Orthorhombic HfCoNi3Ga3 from first principles

This crystal was derived from HfCo4Ga3 (P4/mmm) by replacing 75% of the Co by Ni in an ordered pattern.

How was it computed?
We optimised the atoms and lattice with plane-wave r2SCAN in VASP, keeping the symmetry. For comparison we relaxed it with PBEsol (VASP).

Computing times, on virtual CPUs of a shared AMD EPYC server
Method | k-points | One run
r2SCAN (VASP) | 6×6×6 | 5.9 min on 16 CPUs
PBEsol (VASP) | 6×6×6 | 2.3 min on 12 CPUs
One run is the wall time to compute the 16-atom cell from scratch, at fixed geometry with those k-points, plus any analysis of its bands, orbitals and charges, which differs between methods.

The properties listed below are for a state with no moment on Co or Ni. Optical values are for the mean permittivity over polarisations, from direct transitions, broadened by 0.1 eV or more, and lack excitons, local fields and phonons. They have a k-mesh of their own (8×8×8), which can leave them a few per cent off. Free electrons have Gaussian fillings of 0.2 eV here, and an assumed damping of 0.1 eV. In tests on known metals, the reflectance of orange or red light was typically 5 points off, but up to 30 in coloured ones such as copper and gold. In tests on known crystals, the index and extinction at 193 nm were typically 0.1 off, and at times 0.6. The density of states is a broadened average over interpolated bands, and can be 20% or more from the value at the Fermi level itself.

What does the calculation predict?
Property | r2SCAN | PBEsol
Formation energy (eV/atom) | −0.398 | −0.461
Volume per atom (Å³) | 12.75 | 12.64
Reflectance at 589 nm (%) | 45.6 | 47.9
Refractive index at 589 nm | 3.17 | 3.35
Extinction coefficient at 193 nm | 2.33 | 2.28
Density of states within 0.4 eV of E_F (states/eV per atom) | 0.62 | 0.64

It has no band gap in r2SCAN, and the states at the Fermi level are mainly Ni d and Co d.

What is known of its stability?
Its r2SCAN energy of mixing from HfCo4Ga3 and HfNi4Ga3 in the P4/mmm structure is +12 meV/atom.

Where are the atoms?
Orthorhombic, I212121 (No. 24), with a = 5.834 Å, b = 5.867 Å, c = 11.917 Å
Ni 4c (0, 1/4, 0.6336), 4c (0, 1/4, 0.1356), 4c (0, 1/4, 0.8667)
Co 4c (0, 1/4, 0.3686)
Ga 4a (0.751, 0, 1/4), 4b (1/4, 0.001, 0), 4a (0.249, 0, 1/4)
Hf 4b (1/4, 0.503, 0)